Relaxed structures: RhCo8S8

In RhCo8S8, one Co atom in 16 was replaced by Fe or Sn. All runs used one cell of 34 atoms, in which the atoms and the lattice relaxed.

Fe substituting for Co in RhCo8S8 (I4/mmm), 1 in 16, relaxed in r2SCAN:
34
Lattice="4.9031 -0.0053 4.9031 4.9072 0 -4.9072 -0.0053 9.8127 -0.0053" pbc="T T T"
Co 3.663 3.664 -3.661
S 4.908 -0.001 -2.516
S 2.459 2.446 -2.448
S 4.903 4.906 -2.396
Co 3.671 1.231 -1.236
Co 6.15 1.241 -1.243
Co 1.247 3.664 -1.244
Co 3.659 8.567 -1.248
Co 6.137 8.575 -1.244
S 2.391 -0.001 0.001
S 7.42 -0.004 -0.002
S 4.908 2.51 0.001
S 2.511 4.906 -0.004
Rh 4.899 4.905 -0.008
S 7.291 4.89 -0.02
S 4.899 7.293 -0.008
Rh -0.005 9.809 -0.005
Co 3.664 1.241 1.243
Co 6.145 1.228 1.238
Co 1.234 3.674 1.234
Co 8.57 6.134 1.225
Co 1.234 6.152 1.234
Co 3.664 8.575 1.229
Co 6.14 8.565 1.233
S 4.888 4.89 2.384
S 7.35 7.34 2.443
S 2.447 7.368 2.447
S 4.905 -0.004 2.513
S 2.464 2.477 2.464
Fe 3.673 3.675 3.673
Co 6.133 6.134 3.663
Co 3.657 6.152 3.657
S 4.891 2.386 4.891
S 4.896 7.418 4.896

Fe substituting for Co in RhCo8S8 (I4/mmm), 1 in 16, relaxed in PBEsol:
34
Lattice="4.8691 -0.0043 4.8691 4.8727 0 -4.8727 -0.0043 9.7446 -0.0043" pbc="T T T"
Co 3.637 3.638 -3.632
S 4.873 -0.001 -2.508
S 2.44 2.429 -2.433
S 4.87 4.873 -2.369
Co 3.644 1.225 -1.229
Co 6.108 1.234 -1.237
Co 1.241 3.638 -1.236
Co 3.632 8.507 -1.24
Co 6.096 8.514 -1.235
S 2.365 -0.001 0
S 7.377 -0.003 -0.002
S 4.874 2.502 0.002
S 2.503 4.873 -0.003
Rh 4.866 4.872 -0.006
S 7.233 4.857 -0.018
S 4.866 7.234 -0.007
Rh -0.004 9.741 -0.004
Co 3.636 1.234 1.235
Co 6.103 1.221 1.23
Co 1.228 3.645 1.228
Co 1.227 6.111 1.227
Co 8.51 6.095 1.22
Co 3.638 8.514 1.223
Co 6.1 8.505 1.227
S 2.446 2.459 2.446
S 4.855 4.857 2.36
S 2.43 7.316 2.43
S 7.299 7.289 2.426
S 4.871 -0.003 2.504
Fe 3.645 3.647 3.645
Co 3.632 6.112 3.632
Co 6.092 6.095 3.637
S 4.858 2.363 4.858
S 4.863 7.377 4.863

Fe substituting for Co in RhCo8S8 (I4/mmm), 1 in 16, relaxed in HISS:
34
Lattice="4.9424 -0.0125 4.9424 4.8514 0 -4.8514 -0.0125 9.8151 -0.0125" pbc="T T T"
Co 3.693 3.687 -3.663
Co 3.712 6.102 -3.676
S 4.849 -0.003 -2.524
S 4.955 4.9 -2.28
Co 3.66 1.196 -1.192
Co 6.093 1.167 -1.171
Co 1.189 3.687 -1.158
Co 3.642 8.599 -1.21
Co 6.073 8.653 -1.183
Co 1.176 6.102 -1.139
S 2.327 -0.003 -0.002
S 4.898 2.534 0.046
S 7.26 4.888 0.026
S 4.892 7.274 0.04
S 7.435 -0.01 0.068
S 2.571 4.9 0.104
Rh 4.917 4.903 0.065
Co 3.681 1.167 1.241
Co 1.222 3.669 1.222
Co 1.214 6.157 1.214
Co 3.669 8.653 1.222
Co 6.12 1.189 1.269
Co 6.114 8.595 1.263
S 4.877 4.888 2.409
S 2.479 2.473 2.479
S 7.364 2.463 2.513
S 7.346 7.289 2.494
S 2.46 7.369 2.46
S 4.92 -0.01 2.584
Fe 3.749 3.692 3.749
Co 3.7 6.155 3.7
S 4.903 2.314 4.903
S 4.875 7.474 4.875
Rh 4.907 9.801 4.907

Sn substituting for Co in RhCo8S8 (I4/mmm), 1 in 16, relaxed in r2SCAN:
34
Lattice="4.9716 0.0494 4.9716 4.9556 0 -4.9556 0.0491 9.9401 0.0491" pbc="T T T"
Co 3.767 6.296 -3.618
S 4.99 9.908 -2.451
S 4.985 4.996 -2.391
S 2.557 7.533 -2.398
Co 3.678 1.274 -1.277
Co 6.154 1.194 -1.21
Co 1.338 6.296 -1.189
Co 3.777 8.707 -1.178
Co 6.281 8.678 -1.186
S 4.949 2.544 -0.007
S 2.564 4.996 0.03
Rh 4.99 5.056 0.035
S 2.504 9.908 0.035
S 0.149 2.347 0.149
S 0.069 7.521 0.069
S 5.011 7.456 0.056
Rh 0.085 9.912 0.085
S 7.544 9.948 0.069
S 7.341 5.247 0.241
Co 3.746 1.194 1.198
Co 6.211 1.284 1.255
Co 1.252 3.767 1.252
Co 8.672 3.797 1.253
Co 1.303 6.228 1.303
Co 3.77 8.678 1.325
Co 6.266 8.722 1.311
S 2.265 2.204 2.265
S 5.197 5.247 2.386
S 7.421 2.543 2.466
S 2.531 7.457 2.531
S 5.025 9.948 2.589
Sn 3.58 3.674 3.58
Co 6.209 3.797 3.717
Co 3.778 6.243 3.778

Sn substituting for Co in RhCo8S8 (I4/mmm), 1 in 16, relaxed in PBEsol:
34
Lattice="4.9356 0.061 4.9356 4.9157 0 -4.9157 0.0607 9.8718 0.0607" pbc="T T T"
Co 3.751 6.255 -3.575
S 2.548 7.48 -2.368
S 4.959 9.841 -2.431
S 4.958 4.965 -2.35
Co 3.646 1.269 -1.27
Co 6.101 1.188 -1.198
Co 1.34 6.255 -1.164
Co 3.759 8.646 -1.157
Co 6.246 8.621 -1.163
S 4.912 2.543 -0.003
S 2.566 4.965 0.043
Rh 4.962 5.02 0.046
S 2.485 9.841 0.044
S 0.142 2.339 0.142
S 4.989 7.397 0.073
S 0.082 7.482 0.082
Rh 0.093 9.853 0.093
S 7.508 9.89 0.084
S 7.293 5.221 0.254
Co 3.718 1.188 1.186
Co 1.248 3.748 1.248
Co 6.17 1.29 1.254
Co 8.615 3.787 1.266
Co 1.311 6.194 1.311
Co 3.753 8.621 1.33
Co 6.232 8.672 1.317
S 2.211 2.149 2.211
S 5.17 5.221 2.377
S 7.367 2.544 2.451
S 2.527 7.41 2.527
S 5 9.89 2.593
Sn 3.519 3.65 3.519
Co 6.181 3.787 3.7
Co 3.768 6.226 3.768
